Relaxed structures: Ag3Sb

The amount of Si in strained Ag3Sb was varied, by putting it in place of one Sb atom in cells of 32 and 16 atoms. In each cell the atoms and the lattice normal to the strained plane relaxed.

Ag3Sb (Pmmn), under +2% of biaxial strain in the (010) plane, relaxed in PBEsol (VASP):
{"group": "Pmmn", "origin": 2, "cell": {"a": 4.893, "b": 5.79, "c": 5.356}, "sites": [["Ag", "2b", 0.25, 0.75, 0.3226], ["Ag", "4e", 0.25, 0.5013, 0.8467], ["Sb", "2a", 0.25, 0.25, 0.3373]]}

Ag3Sb (Pmmn), under +2% of biaxial strain in the (010) plane, relaxed in r2SCAN+rVV10 (VASP):
{"group": "Pmmn", "origin": 2, "cell": {"a": 4.893, "b": 5.898, "c": 5.356}, "sites": [["Ag", "2b", 0.25, 0.75, 0.3254], ["Ag", "4e", 0.25, 0.5015, 0.8465], ["Sb", "2a", 0.25, 0.25, 0.3306]]}

Si substituting for Sb in Ag3Sb (Pmmn), under +2% of biaxial strain in the (010) plane, 12.5% Si, relaxed in PBEsol (VASP):
{"group": "Imm2", "cell": {"a": 9.787, "b": 11.467, "c": 10.713}, "sites": [["Ag", "4c", 0.2403, 0, 0.83], ["Ag", "4c", 0.2494, 0, 0.3403], ["Ag", "4d", 0, 0.1226, 0.431], ["Ag", "4d", 0, 0.1244, 0.9152], ["Ag", "4d", 0, 0.2408, 0.666], ["Ag", "4d", 0, 0.2493, 0.159], ["Ag", "4d", 0, 0.3737, 0.4246], ["Ag", "4d", 0, 0.3742, 0.9248], ["Ag", "8e", 0.2435, 0.1223, 0.582], ["Ag", "8e", 0.2499, 0.1245, 0.0736], ["Sb", "2a", 0, 0, 0.1686], ["Sb", "2b", 0, 0.5, 0.1693], ["Sb", "2b", 0, 0.5, 0.6685], ["Sb", "8e", 0.2482, 0.2484, 0.3317], ["Si", "2a", 0, 0, 0.6629]]}

Si substituting for Sb in Ag3Sb (Pmmn), under +2% of biaxial strain in the (010) plane, 25% Si, relaxed in PBEsol (VASP):
{"group": "Fmm2", "cell": {"a": 9.787, "b": 11.357, "c": 10.713}, "sites": [["Ag", "8c", 0, 0.1223, 0.4277], ["Ag", "8c", 0, 0.1262, 0.9231], ["Ag", "8c", 0, 0.2401, 0.6653], ["Ag", "8d", 0.2366, 0, 0.8294], ["Ag", "16e", 0.2449, 0.1226, 0.5784], ["Sb", "4a", 0, 0, 0.1698], ["Sb", "8b", 0.25, 0.25, 0.3321], ["Si", "4a", 0, 0, 0.6615]]}

Si substituting for Sb in Ag3Sb (Pmmn), under +2% of biaxial strain in the (010) plane, 25% Si, relaxed in r2SCAN+rVV10 (VASP):
{"group": "Fmm2", "cell": {"a": 9.787, "b": 11.564, "c": 10.713}, "sites": [["Ag", "8c", 0, 0.1215, 0.4275], ["Ag", "8c", 0, 0.1271, 0.9263], ["Ag", "8c", 0, 0.2396, 0.6673], ["Ag", "8d", 0.2307, 0, 0.825], ["Ag", "16e", 0.2445, 0.1221, 0.5781], ["Sb", "4a", 0, 0, 0.1679], ["Sb", "8b", 0.25, 0.25, 0.3359], ["Si", "4a", 0, 0, 0.6557]]}
